Crystal record: LaNi5Al2 (I4/mmm)

LaNi5Al2 was built from YPt5Al2 (I4/mmm) by replacing Y by La, then replacing Pt by Ni.

The geometry is from r2SCAN (our DFT code, 500 eV cutoff) under symmetry constraints. Values from the hybrid HSE06 (our DFT code), PBEsol (our DFT code) and the machine-learned potential PET-OMat-S follow a separate relaxation.

Computing times, on virtual CPUs of a shared AMD EPYC server
Method | k-points | One run
r2SCAN (our DFT code) | 9×9×9 | 49 s on 1 CPU
PBEsol (our DFT code) | 9×9×9 | 35 s on 1 CPU
SCAN (VASP) | 9×9×9 | not given
HSE06 (our DFT code) | 7×7×7 | 40 s on 6 CPUs
PET-OMat-S | n/a | under 1 s on 1 CPU
PBEsol+DMFT (w2dynamics) | 10×10×10 | not given
One run is the wall time to compute the 8-atom cell from scratch, at fixed geometry with those k-points, plus any analysis of its bands, orbitals and charges, which differs between methods. DMFT's k-points and times are for primitive cells, which can have fewer atoms, and one run covers its bands and all the iterations of its loop.

The properties listed below are for a state with no moment on Ni. HSE06 tends to make a metal's bands too wide and its moments too large, so a GGA is often nearer to measurement. The density of states is a broadened average over interpolated bands, and can be 20% or more from the value at the Fermi level itself.

data_LaNi5Al2
_symmetry_space_group_name_H-M 'I4/mmm'
_symmetry_Int_Tables_number 139
_cell_length_a 3.948
_cell_length_b 3.948
_cell_length_c 13.941
_cell_angle_alpha 90
_cell_angle_beta 90
_cell_angle_gamma 90
loop_
_atom_site_label
_atom_site_fract_x
_atom_site_fract_y
_atom_site_fract_z
Al1 0 0 0.2531
La1 0 0 0
Ni1 0 0 0.5
Ni2 0 0.5 0.1462

Formation energy (eV/atom): r2SCAN gives −0.344, HSE06 gives −0.419, PBEsol gives −0.380, PET-OMat-S gives −0.385
Volume per atom (Å³): r2SCAN gives 13.58, HSE06 gives 13.61, PBEsol gives 13.34, PET-OMat-S gives 13.85
Bulk modulus (GPa): HSE06 gives 124, PBEsol gives 132, PET-OMat-S gives 117
Density of states at E_F (states/eV per atom): r2SCAN gives 0.41, HSE06 gives 0.34, PBEsol gives 0.42
Shear modulus (GPa): PBEsol gives 45, PET-OMat-S gives 39
Debye temperature from elasticity (K): PBEsol gives 342, PET-OMat-S gives 321
Highest phonon at Γ (cm⁻¹): r2SCAN gives 389, HSE06 gives 382, PBEsol gives 387, PET-OMat-S gives 375

It has no band gap in r2SCAN, and the states at the Fermi level are mainly Ni d. It has none in HSE06 either. Dynamical mean-field theory (PBEsol+DMFT in w2dynamics; U = 8.5 eV and J = 0.93 eV on Ni d; no 4f states) describes the paramagnet at 600 K. Such results depend on U and J. The paramagnet is a Fermi liquid. It has a mass enhancement of 1.3 and no large unscreened d moment.

At 0 K, r2SCAN finds no imaginary vibration at the zone centre.